Relaxed structures: BaB2S4

One point defect at a time was put into BaB2S4: B vacancy (3-fold site); B-on-S antisite (site 1 of 4); B interstitial. The perfect cell has 28 atoms. Its lattice was held, and the atoms relaxed.

BaB2S4 (Cc), relaxed in PBEsol (VASP):
{"group": "Cc", "cell": {"a": 6.654, "b": 15.639, "c": 6.006, "beta": 110.7}, "sites": [["B", "4a", 0.0267, 0.4804, 0.9414], ["B", "4a", 0.2652, 0.1338, 0.627], ["Ba", "4a", 0.455, 0.3457, 0.5409], ["S", "4a", 0.0705, 0.2171, 0.5768], ["S", "4a", 0.2065, 0.4872, 0.7562], ["S", "4a", 0.2673, 0.0483, 0.8313], ["S", "4a", 0.4334, 0.1367, 0.4445]]}

A neutral B vacancy (3-fold site) in BaB2S4 (Cc), 28-atom cell, spin-polarized, relaxed in PBEsol (VASP):
27
Lattice="6.6537 0 -0.0416 3.3269 7.8197 -0.0208 2.4777 0 11.2202" pbc="T T T"
Ba 6.294 2.17 0.28
S 4.497 5.024 0.293
S 3.979 0.126 1.347
S 4.213 7.302 1.888
B 2.458 0.345 2.489
S 2.044 2.262 2.554
Ba 8.529 5.507 3.018
S 5.919 3.437 3.21
B 7.162 2.203 3.514
S 6.431 7.656 4.215
S 6.742 0.856 4.662
S 4.241 5.718 5.262
B 4.87 7.549 5.287
Ba 4.205 2.406 5.848
S 8.226 4.393 5.969
B 9.383 5.73 6.23
S 2.059 0.202 7.088
S 8.922 7.111 7.307
B 7.104 0.245 8.071
S 6.532 2.081 8.223
Ba 6.511 5.416 8.532
S 3.819 3.31 8.915
B 4.961 1.967 9.139
S 10.879 7.407 9.797
S 4.443 0.528 10.135
S 8.857 5.448 10.773
B 9.251 7.352 10.806

A neutral B-on-S antisite (site 1 of 4) in BaB2S4 (Cc), 28-atom cell, spin-polarized, relaxed in PBEsol (VASP):
28
Lattice="6.6537 0 -0.0416 3.3269 7.8197 -0.0208 2.4777 0 11.2202" pbc="T T T"
Ba 6.42 2.475 0.307
S 3.825 4.374 0.28
S 6.68 5.782 0.477
B 4.883 5.701 0.841
B 6.992 7.572 1.169
S 4.241 7.1 1.794
B 2.559 0.152 2.425
S 2.085 2.053 2.571
Ba 8.561 5.397 3.015
S 6.003 3.314 3.276
B 7.193 2.005 3.518
S 6.418 7.432 4.164
S 6.7 0.628 4.588
B 4.866 7.409 5.246
S 4.254 5.584 5.364
Ba 4.042 2.339 5.639
S 8.155 4.434 6.012
B 9.389 5.682 6.328
S 2.053 0.202 7.006
S 8.999 6.997 7.507
S 6.385 2.17 7.811
B 7.112 0.387 7.972
Ba 6.36 5.38 8.508
S 3.74 3.502 8.705
B 4.95 2.214 8.924
S 7.705 0.071 9.763
S 4.696 1.004 10.256
B 6.282 0.298 10.867

A neutral B interstitial in BaB2S4 (Cc), 28-atom cell, spin-polarized, relaxed in PBEsol (VASP):
29
Lattice="6.6537 0 -0.0416 3.3269 7.8197 -0.0208 2.4777 0 11.2202" pbc="T T T"
Ba 6.029 2.353 0.317
S 3.522 4.439 0.266
B 4.785 5.686 0.488
S 7.533 7.758 1.29
S 4.461 6.955 1.744
B 2.648 0.17 2.36
S 2.098 2.036 2.355
Ba 8.802 5.37 3.141
S 6.164 3.447 3.224
B 7.274 2.043 3.369
S 6.53 7.509 4.101
S 6.778 0.629 4.39
B 4.942 7.473 5.163
S 4.495 5.637 5.319
Ba 4.374 2.214 5.557
S 8.546 4.129 6.289
B 9.874 5.567 6.679
S 2.03 0.383 6.92
S 8.985 7.154 7.171
B 9.963 4.17 7.535
B 7.06 0.381 7.926
S 6.355 2.211 8.018
Ba 6.254 5.468 8.323
S 3.47 3.102 9.029
B 4.905 1.986 9.07
S 10.963 7.657 9.652
S 4.576 0.724 10.288
S 8.693 5.635 10.589
B 9.411 7.423 10.716
